Relaxed structures: BaTiBi3

Films of BaTiBi3 with (10-10) faces were cut to different thicknesses. Each has the bulk's composition, and bare surfaces. Indices refer to the conventional cell of the ordered crystal (P63/mmc). The in-plane lattice was held at the bulk's, and all atoms relaxed.

BaTiBi3 (P63/mmc), relaxed in PBEsol:
{"group": "P6_3/mmc", "cell": {"a": 7.489, "c": 6.26}, "sites": [["Ba", "2d", "1/3", "2/3", 0.75], ["Bi", "6h", 0.1814, 0.3628, 0.25], ["Ti", "2a", 0, 0, 0]]}

BaTiBi3 (P63/mmc), relaxed in r2SCAN+rVV10:
{"group": "P6_3/mmc", "cell": {"a": 7.542, "c": 6.355}, "sites": [["Ba", "2d", "1/3", "2/3", 0.75], ["Bi", "6h", 0.1799, 0.3598, 0.25], ["Ti", "2a", 0, 0, 0]]}

The (10-10) surface of BaTiBi3 (P63/mmc), 6.5 Å film, relaxed in r2SCAN:
10
Lattice="6.406 0 0 0 7.5955 0 0 0 17.7146" pbc="T T F"
Bi 4.805 3.798 6.458
Ba 4.805 0 7.042
Bi 1.602 1.903 7.39
Bi 1.602 5.693 7.39
Ti 0 3.798 8.857
Ti 3.203 3.798 8.857
Bi 4.805 1.903 10.324
Bi 4.805 5.693 10.324
Ba 1.602 0 10.672
Bi 1.602 3.798 11.256

The (10-10) surface of BaTiBi3 (P63/mmc), 6.5 Å film, relaxed in PBEsol:
10
Lattice="6.2643 0 0 0 7.4866 0 0 0 17.7146" pbc="T T F"
Bi 4.698 3.743 6.47
Ba 4.698 0 7.063
Bi 1.566 1.852 7.385
Bi 1.566 5.635 7.385
Ti 0 3.743 8.857
Ti 3.132 3.743 8.857
Bi 4.698 1.852 10.329
Bi 4.698 5.635 10.329
Ba 1.566 0 10.651
Bi 1.566 3.743 11.244

The (10-10) surface of BaTiBi3 (P63/mmc), 13.0 Å film, relaxed in r2SCAN:
20
Lattice="6.406 0 0 0 7.5955 0 0 0 24.2155" pbc="T T F"
Bi 4.805 3.798 6.5
Ba 4.805 0 7.019
Bi 1.602 1.89 7.445
Bi 1.602 5.706 7.445
Ti 3.207 3.798 8.877
Ti 6.402 3.798 8.877
Bi 4.805 1.778 10.097
Bi 4.805 5.817 10.097
Ba 1.602 0 10.914
Bi 1.602 3.798 11.236
Bi 4.805 0 12.979
Ba 4.805 3.798 13.302
Bi 1.602 2.02 14.119
Bi 1.602 5.576 14.119
Ti 0.004 0 15.339
Ti 3.199 0 15.339
Bi 4.805 1.908 16.771
Bi 4.805 5.687 16.771
Ba 1.602 3.798 17.196
Bi 1.602 0 17.716

The (10-10) surface of BaTiBi3 (P63/mmc), 13.0 Å film, relaxed in PBEsol:
20
Lattice="6.2643 0 0 0 7.4866 0 0 0 24.2155" pbc="T T F"
Bi 4.698 3.743 6.55
Ba 4.698 0 7.08
Bi 1.566 1.84 7.481
Bi 1.566 5.647 7.481
Ti 3.134 3.743 8.927
Ti 6.262 3.743 8.927
Bi 4.698 1.732 10.133
Bi 4.698 5.754 10.133
Ba 1.566 0 10.911
Bi 1.566 3.743 11.276
Bi 4.698 0 12.94
Ba 4.698 3.743 13.304
Bi 1.566 2.011 14.082
Bi 1.566 5.476 14.082
Ti 0.002 0 15.288
Ti 3.13 0 15.288
Bi 4.698 1.904 16.735
Bi 4.698 5.583 16.735
Ba 1.566 3.743 17.136
Bi 1.566 0 17.665

The (10-10) surface of BaTiBi3 (P63/mmc), 19.5 Å film, relaxed in r2SCAN:
30
Lattice="6.406 0 0 0 7.5955 0 0 0 30.7165" pbc="T T F"
Bi 4.805 3.798 6.446
Ba 4.805 0 6.955
Bi 1.602 1.899 7.374
Bi 1.602 5.697 7.374
Ti 0.002 3.798 8.826
Ti 3.201 3.798 8.826
Bi 4.805 1.769 10.038
Bi 4.805 5.827 10.038
Ba 1.602 0 10.886
Bi 1.602 3.798 11.181
Bi 4.805 0 12.999
Ba 4.805 3.798 13.18
Bi 1.602 2.032 14.18
Bi 1.602 5.563 14.18
Ti 0 0 15.358
Ti 3.203 0 15.358
Bi 4.805 2.032 16.536
Bi 4.805 5.563 16.536
Ba 1.602 3.798 17.536
Bi 1.602 0 17.717
Bi 4.805 3.798 19.536
Ba 4.805 0 19.831
Bi 1.602 1.769 20.678
Bi 1.602 5.827 20.678
Ti 3.205 3.798 21.89
Ti 6.404 3.798 21.89
Bi 4.805 1.899 23.342
Bi 4.805 5.697 23.342
Ba 1.602 0 23.761
Bi 1.602 3.798 24.271

The (10-10) surface of BaTiBi3 (P63/mmc), 19.5 Å film, relaxed in PBEsol:
30
Lattice="6.2643 0 0 0 7.4866 0 0 0 30.7165" pbc="T T F"
Bi 4.698 3.743 6.552
Ba 4.698 0 7.067
Bi 1.566 1.841 7.47
Bi 1.566 5.645 7.47
Ti 0.005 3.743 8.928
Ti 3.127 3.743 8.928
Bi 4.698 1.722 10.128
Bi 4.698 5.764 10.128
Ba 1.566 0 10.928
Bi 1.566 3.743 11.27
Bi 4.698 0 12.998
Ba 4.698 3.743 13.219
Bi 1.566 2.026 14.176
Bi 1.566 5.461 14.176
Ti 0 0 15.358
Ti 3.132 0 15.358
Bi 4.698 2.026 16.54
Bi 4.698 5.461 16.54
Ba 1.566 3.743 17.497
Bi 1.566 0 17.719
Bi 4.698 3.743 19.446
Ba 4.698 0 19.788
Bi 1.566 1.722 20.588
Bi 1.566 5.764 20.588
Ti 3.138 3.743 21.789
Ti 6.259 3.743 21.789
Bi 4.698 1.841 23.246
Bi 4.698 5.645 23.246
Ba 1.566 0 23.65
Bi 1.566 3.743 24.165

The (10-10) surface of BaTiBi3 (P63/mmc), 19.5 Å film, relaxed in r2SCAN+rVV10:
30
Lattice="6.3579 0 0 0 7.5404 0 0 0 30.7165" pbc="T T F"
Bi 4.768 3.77 6.491
Ba 4.768 0 6.996
Bi 1.589 1.872 7.418
Bi 1.589 5.669 7.418
Ti 0.002 3.77 8.874
Ti 3.177 3.77 8.874
Bi 4.768 1.747 10.082
Bi 4.768 5.793 10.082
Ba 1.589 0 10.913
Bi 1.589 3.77 11.221
Bi 4.768 0 13.003
Ba 4.768 3.77 13.205
Bi 1.589 2.026 14.18
Bi 1.589 5.515 14.18
Ti 0 0 15.358
Ti 3.179 0 15.358
Bi 4.768 2.026 16.536
Bi 4.768 5.515 16.536
Ba 1.589 3.77 17.512
Bi 1.589 0 17.713
Bi 4.768 3.77 19.496
Ba 4.768 0 19.803
Bi 1.589 1.747 20.635
Bi 1.589 5.793 20.635
Ti 3.181 3.77 21.843
Ti 6.356 3.77 21.843
Bi 4.768 1.872 23.298
Bi 4.768 5.669 23.298
Ba 1.589 0 23.72
Bi 1.589 3.77 24.225
